Relaxed structures: SnSi7C2Ge6

Biaxial strain was applied to SnSi7C2Ge6 in the (0001) plane. Positive strain is tensile. Indices refer to the conventional cell of the ordered crystal (R3m). The atoms and the rest of the lattice relaxed, so that the only stress is the imposed one.

SnSi7C2Ge6 (R3m), relaxed in PBEsol (Quantum ESPRESSO):
{"group": "R3m", "cell": {"a": 3.773, "c": 74.34}, "sites": [["C", "3a", 0, 0, 0.7793], ["C", "3a", 0, 0, 0.9051], ["Ge", "3a", 0, 0, 0.0316], ["Ge", "3a", 0, 0, 0.1574], ["Ge", "3a", 0, 0, 0.2776], ["Ge", "3a", 0, 0, 0.4085], ["Ge", "3a", 0, 0, 0.5343], ["Ge", "3a", 0, 0, 0.6545], ["Si", "3a", 0, 0, 0.2455], ["Si", "3a", 0, 0, 0.3766], ["Si", "3a", 0, 0, 0.5023], ["Si", "3a", 0, 0, 0.6224], ["Si", "3a", 0, 0, 0.7539], ["Si", "3a", 0, 0, 0.8795], ["Si", "3a", 0, 0, 0.9995], ["Sn", "3a", 0, 0, 0.122]]}

SnSi7C2Ge6 (R3m), relaxed in BEEF-vdW (VASP):
{"group": "R3m", "cell": {"a": 3.829, "c": 75.194}, "sites": [["C", "3a", 0, 0, 0.0951], ["C", "3a", 0, 0, 0.2211], ["Ge", "3a", 0, 0, 0.3453], ["Ge", "3a", 0, 0, 0.4655], ["Ge", "3a", 0, 0, 0.5915], ["Ge", "3a", 0, 0, 0.7222], ["Ge", "3a", 0, 0, 0.8423], ["Ge", "3a", 0, 0, 0.9684], ["Si", "3a", 0, 0, 0.0006], ["Si", "3a", 0, 0, 0.1205], ["Si", "3a", 0, 0, 0.2463], ["Si", "3a", 0, 0, 0.3775], ["Si", "3a", 0, 0, 0.4976], ["Si", "3a", 0, 0, 0.6236], ["Si", "3a", 0, 0, 0.7543], ["Sn", "3a", 0, 0, 0.8781]]}

SnSi7C2Ge6 (R3m), -1.6% biaxial strain in the (0001) plane, relaxed in r2SCAN (VASP):
{"group": "R3m", "cell": {"a": 3.724, "c": 74.791}, "sites": [["C", "3a", 0, 0, 0.095], ["C", "3a", 0, 0, 0.2209], ["Ge", "3a", 0, 0, 0.3455], ["Ge", "3a", 0, 0, 0.4658], ["Ge", "3a", 0, 0, 0.5916], ["Ge", "3a", 0, 0, 0.7225], ["Ge", "3a", 0, 0, 0.8427], ["Ge", "3a", 0, 0, 0.9685], ["Si", "3a", 0, 0, 0.0004], ["Si", "3a", 0, 0, 0.1205], ["Si", "3a", 0, 0, 0.2462], ["Si", "3a", 0, 0, 0.3774], ["Si", "3a", 0, 0, 0.4976], ["Si", "3a", 0, 0, 0.6234], ["Si", "3a", 0, 0, 0.7543], ["Sn", "3a", 0, 0, 0.8779]]}

SnSi7C2Ge6 (R3m), -1.6% biaxial strain in the (0001) plane, relaxed in PBEsol (Quantum ESPRESSO):
{"group": "R3m", "cell": {"a": 3.712, "c": 74.824}, "sites": [["C", "3a", 0, 0, 0.7792], ["C", "3a", 0, 0, 0.9052], ["Ge", "3a", 0, 0, 0.0314], ["Ge", "3a", 0, 0, 0.1573], ["Ge", "3a", 0, 0, 0.2773], ["Ge", "3a", 0, 0, 0.4084], ["Ge", "3a", 0, 0, 0.5342], ["Ge", "3a", 0, 0, 0.6543], ["Si", "3a", 0, 0, 0.2455], ["Si", "3a", 0, 0, 0.3767], ["Si", "3a", 0, 0, 0.5025], ["Si", "3a", 0, 0, 0.6225], ["Si", "3a", 0, 0, 0.754], ["Si", "3a", 0, 0, 0.8798], ["Si", "3a", 0, 0, 0.9996], ["Sn", "3a", 0, 0, 0.1221]]}

SnSi7C2Ge6 (R3m), -1.6% biaxial strain in the (0001) plane, relaxed in BEEF-vdW (VASP):
{"group": "R3m", "cell": {"a": 3.768, "c": 75.589}, "sites": [["C", "3a", 0, 0, 0.7789], ["C", "3a", 0, 0, 0.9049], ["Ge", "3a", 0, 0, 0.0315], ["Ge", "3a", 0, 0, 0.1575], ["Ge", "3a", 0, 0, 0.2776], ["Ge", "3a", 0, 0, 0.4084], ["Ge", "3a", 0, 0, 0.5344], ["Ge", "3a", 0, 0, 0.6545], ["Si", "3a", 0, 0, 0.2457], ["Si", "3a", 0, 0, 0.3766], ["Si", "3a", 0, 0, 0.5025], ["Si", "3a", 0, 0, 0.6226], ["Si", "3a", 0, 0, 0.7538], ["Si", "3a", 0, 0, 0.8796], ["Si", "3a", 0, 0, 0.9996], ["Sn", "3a", 0, 0, 0.122]]}

SnSi7C2Ge6 (R3m), -0.8% biaxial strain in the (0001) plane, relaxed in r2SCAN (VASP):
{"group": "R3m", "cell": {"a": 3.754, "c": 74.574}, "sites": [["C", "3a", 0, 0, 0.095], ["C", "3a", 0, 0, 0.2209], ["Ge", "3a", 0, 0, 0.3454], ["Ge", "3a", 0, 0, 0.4657], ["Ge", "3a", 0, 0, 0.5916], ["Ge", "3a", 0, 0, 0.7223], ["Ge", "3a", 0, 0, 0.8426], ["Ge", "3a", 0, 0, 0.9684], ["Si", "3a", 0, 0, 0.0004], ["Si", "3a", 0, 0, 0.1206], ["Si", "3a", 0, 0, 0.2463], ["Si", "3a", 0, 0, 0.3774], ["Si", "3a", 0, 0, 0.4977], ["Si", "3a", 0, 0, 0.6235], ["Si", "3a", 0, 0, 0.7542], ["Sn", "3a", 0, 0, 0.878]]}

SnSi7C2Ge6 (R3m), -0.8% biaxial strain in the (0001) plane, relaxed in PBEsol (Quantum ESPRESSO):
{"group": "R3m", "cell": {"a": 3.743, "c": 74.575}, "sites": [["C", "3a", 0, 0, 0.7792], ["C", "3a", 0, 0, 0.9052], ["Ge", "3a", 0, 0, 0.0315], ["Ge", "3a", 0, 0, 0.1573], ["Ge", "3a", 0, 0, 0.2774], ["Ge", "3a", 0, 0, 0.4085], ["Ge", "3a", 0, 0, 0.5343], ["Ge", "3a", 0, 0, 0.6544], ["Si", "3a", 0, 0, 0.2455], ["Si", "3a", 0, 0, 0.3766], ["Si", "3a", 0, 0, 0.5024], ["Si", "3a", 0, 0, 0.6224], ["Si", "3a", 0, 0, 0.7539], ["Si", "3a", 0, 0, 0.8797], ["Si", "3a", 0, 0, 0.9995], ["Sn", "3a", 0, 0, 0.122]]}

SnSi7C2Ge6 (R3m), -0.8% biaxial strain in the (0001) plane, relaxed in BEEF-vdW (VASP):
{"group": "R3m", "cell": {"a": 3.799, "c": 75.387}, "sites": [["C", "3a", 0, 0, 0.0951], ["C", "3a", 0, 0, 0.2211], ["Ge", "3a", 0, 0, 0.3454], ["Ge", "3a", 0, 0, 0.4656], ["Ge", "3a", 0, 0, 0.5916], ["Ge", "3a", 0, 0, 0.7223], ["Ge", "3a", 0, 0, 0.8424], ["Ge", "3a", 0, 0, 0.9685], ["Si", "3a", 0, 0, 0.0005], ["Si", "3a", 0, 0, 0.1204], ["Si", "3a", 0, 0, 0.2462], ["Si", "3a", 0, 0, 0.3775], ["Si", "3a", 0, 0, 0.4975], ["Si", "3a", 0, 0, 0.6235], ["Si", "3a", 0, 0, 0.7543], ["Sn", "3a", 0, 0, 0.8781]]}

SnSi7C2Ge6 (R3m), +0.8% biaxial strain in the (0001) plane, relaxed in r2SCAN (VASP):
{"group": "R3m", "cell": {"a": 3.815, "c": 74.17}, "sites": [["C", "3a", 0, 0, 0.7791], ["C", "3a", 0, 0, 0.9049], ["Ge", "3a", 0, 0, 0.0317], ["Ge", "3a", 0, 0, 0.1576], ["Ge", "3a", 0, 0, 0.2779], ["Ge", "3a", 0, 0, 0.4085], ["Ge", "3a", 0, 0, 0.5344], ["Ge", "3a", 0, 0, 0.6548], ["Si", "3a", 0, 0, 0.2458], ["Si", "3a", 0, 0, 0.3764], ["Si", "3a", 0, 0, 0.5022], ["Si", "3a", 0, 0, 0.6225], ["Si", "3a", 0, 0, 0.7536], ["Si", "3a", 0, 0, 0.8793], ["Si", "3a", 0, 0, 0.9994], ["Sn", "3a", 0, 0, 0.1219]]}

SnSi7C2Ge6 (R3m), +0.8% biaxial strain in the (0001) plane, relaxed in PBEsol (Quantum ESPRESSO):
{"group": "R3m", "cell": {"a": 3.803, "c": 74.117}, "sites": [["C", "3a", 0, 0, 0.0949], ["C", "3a", 0, 0, 0.2207], ["Ge", "3a", 0, 0, 0.3453], ["Ge", "3a", 0, 0, 0.4656], ["Ge", "3a", 0, 0, 0.5914], ["Ge", "3a", 0, 0, 0.7223], ["Ge", "3a", 0, 0, 0.8425], ["Ge", "3a", 0, 0, 0.9684], ["Si", "3a", 0, 0, 0.0006], ["Si", "3a", 0, 0, 0.1206], ["Si", "3a", 0, 0, 0.2462], ["Si", "3a", 0, 0, 0.3776], ["Si", "3a", 0, 0, 0.4978], ["Si", "3a", 0, 0, 0.6235], ["Si", "3a", 0, 0, 0.7544], ["Sn", "3a", 0, 0, 0.8781]]}

SnSi7C2Ge6 (R3m), +0.8% biaxial strain in the (0001) plane, relaxed in BEEF-vdW (VASP):
{"group": "R3m", "cell": {"a": 3.86, "c": 75.004}, "sites": [["C", "3a", 0, 0, 0.0951], ["C", "3a", 0, 0, 0.2211], ["Ge", "3a", 0, 0, 0.3453], ["Ge", "3a", 0, 0, 0.4654], ["Ge", "3a", 0, 0, 0.5915], ["Ge", "3a", 0, 0, 0.7221], ["Ge", "3a", 0, 0, 0.8423], ["Ge", "3a", 0, 0, 0.9684], ["Si", "3a", 0, 0, 0.0006], ["Si", "3a", 0, 0, 0.1206], ["Si", "3a", 0, 0, 0.2464], ["Si", "3a", 0, 0, 0.3776], ["Si", "3a", 0, 0, 0.4977], ["Si", "3a", 0, 0, 0.6236], ["Si", "3a", 0, 0, 0.7543], ["Sn", "3a", 0, 0, 0.8782]]}

SnSi7C2Ge6 (R3m), +1.6% biaxial strain in the (0001) plane, relaxed in r2SCAN (VASP):
{"group": "R3m", "cell": {"a": 3.845, "c": 73.974}, "sites": [["C", "3a", 0, 0, 0.0951], ["C", "3a", 0, 0, 0.2209], ["Ge", "3a", 0, 0, 0.3452], ["Ge", "3a", 0, 0, 0.4656], ["Ge", "3a", 0, 0, 0.5914], ["Ge", "3a", 0, 0, 0.722], ["Ge", "3a", 0, 0, 0.8423], ["Ge", "3a", 0, 0, 0.9683], ["Si", "3a", 0, 0, 0.0006], ["Si", "3a", 0, 0, 0.1208], ["Si", "3a", 0, 0, 0.2465], ["Si", "3a", 0, 0, 0.3775], ["Si", "3a", 0, 0, 0.4979], ["Si", "3a", 0, 0, 0.6237], ["Si", "3a", 0, 0, 0.7542], ["Sn", "3a", 0, 0, 0.8781]]}

SnSi7C2Ge6 (R3m), +1.6% biaxial strain in the (0001) plane, relaxed in PBEsol (Quantum ESPRESSO):
{"group": "R3m", "cell": {"a": 3.833, "c": 73.902}, "sites": [["C", "3a", 0, 0, 0.095], ["C", "3a", 0, 0, 0.2207], ["Ge", "3a", 0, 0, 0.3453], ["Ge", "3a", 0, 0, 0.4656], ["Ge", "3a", 0, 0, 0.5913], ["Ge", "3a", 0, 0, 0.7222], ["Ge", "3a", 0, 0, 0.8424], ["Ge", "3a", 0, 0, 0.9683], ["Si", "3a", 0, 0, 0.0006], ["Si", "3a", 0, 0, 0.1207], ["Si", "3a", 0, 0, 0.2463], ["Si", "3a", 0, 0, 0.3776], ["Si", "3a", 0, 0, 0.4979], ["Si", "3a", 0, 0, 0.6236], ["Si", "3a", 0, 0, 0.7544], ["Sn", "3a", 0, 0, 0.8782]]}

SnSi7C2Ge6 (R3m), +1.6% biaxial strain in the (0001) plane, relaxed in BEEF-vdW (VASP):
{"group": "R3m", "cell": {"a": 3.891, "c": 74.821}, "sites": [["C", "3a", 0, 0, 0.0951], ["C", "3a", 0, 0, 0.2211], ["Ge", "3a", 0, 0, 0.3452], ["Ge", "3a", 0, 0, 0.4654], ["Ge", "3a", 0, 0, 0.5915], ["Ge", "3a", 0, 0, 0.722], ["Ge", "3a", 0, 0, 0.8422], ["Ge", "3a", 0, 0, 0.9683], ["Si", "3a", 0, 0, 0.0007], ["Si", "3a", 0, 0, 0.1206], ["Si", "3a", 0, 0, 0.2464], ["Si", "3a", 0, 0, 0.3776], ["Si", "3a", 0, 0, 0.4977], ["Si", "3a", 0, 0, 0.6237], ["Si", "3a", 0, 0, 0.7543], ["Sn", "3a", 0, 0, 0.8782]]}

SnSi7C2Ge6 (R3m), +1.6% biaxial strain in the (0001) plane, other dimensions held, relaxed in r2SCAN (VASP):
{"group": "R3m", "cell": {"a": 3.845, "c": 74.368}, "sites": [["C", "3a", 0, 0, 0.0951], ["C", "3a", 0, 0, 0.221], ["Ge", "3a", 0, 0, 0.3452], ["Ge", "3a", 0, 0, 0.4656], ["Ge", "3a", 0, 0, 0.5914], ["Ge", "3a", 0, 0, 0.722], ["Ge", "3a", 0, 0, 0.8424], ["Ge", "3a", 0, 0, 0.9683], ["Si", "3a", 0, 0, 0.0006], ["Si", "3a", 0, 0, 0.1207], ["Si", "3a", 0, 0, 0.2464], ["Si", "3a", 0, 0, 0.3775], ["Si", "3a", 0, 0, 0.4978], ["Si", "3a", 0, 0, 0.6237], ["Si", "3a", 0, 0, 0.7542], ["Sn", "3a", 0, 0, 0.8781]]}

SnSi7C2Ge6 (R3m), +1.6% biaxial strain in the (0001) plane, other dimensions held, relaxed in PBEsol (Quantum ESPRESSO):
{"group": "R3m", "cell": {"a": 3.833, "c": 74.34}, "sites": [["C", "3a", 0, 0, 0.095], ["C", "3a", 0, 0, 0.2208], ["Ge", "3a", 0, 0, 0.3453], ["Ge", "3a", 0, 0, 0.4656], ["Ge", "3a", 0, 0, 0.5913], ["Ge", "3a", 0, 0, 0.7222], ["Ge", "3a", 0, 0, 0.8425], ["Ge", "3a", 0, 0, 0.9683], ["Si", "3a", 0, 0, 0.0006], ["Si", "3a", 0, 0, 0.1206], ["Si", "3a", 0, 0, 0.2462], ["Si", "3a", 0, 0, 0.3776], ["Si", "3a", 0, 0, 0.4978], ["Si", "3a", 0, 0, 0.6235], ["Si", "3a", 0, 0, 0.7544], ["Sn", "3a", 0, 0, 0.8782]]}

SnSi7C2Ge6 (R3m), +1.6% biaxial strain in the (0001) plane, other dimensions held, relaxed in BEEF-vdW (VASP):
{"group": "R3m", "cell": {"a": 3.891, "c": 75.198}, "sites": [["C", "3a", 0, 0, 0.0952], ["C", "3a", 0, 0, 0.2212], ["Ge", "3a", 0, 0, 0.3452], ["Ge", "3a", 0, 0, 0.4654], ["Ge", "3a", 0, 0, 0.5915], ["Ge", "3a", 0, 0, 0.722], ["Ge", "3a", 0, 0, 0.8422], ["Ge", "3a", 0, 0, 0.9683], ["Si", "3a", 0, 0, 0.0007], ["Si", "3a", 0, 0, 0.1206], ["Si", "3a", 0, 0, 0.2464], ["Si", "3a", 0, 0, 0.3776], ["Si", "3a", 0, 0, 0.4977], ["Si", "3a", 0, 0, 0.6237], ["Si", "3a", 0, 0, 0.7543], ["Sn", "3a", 0, 0, 0.8782]]}
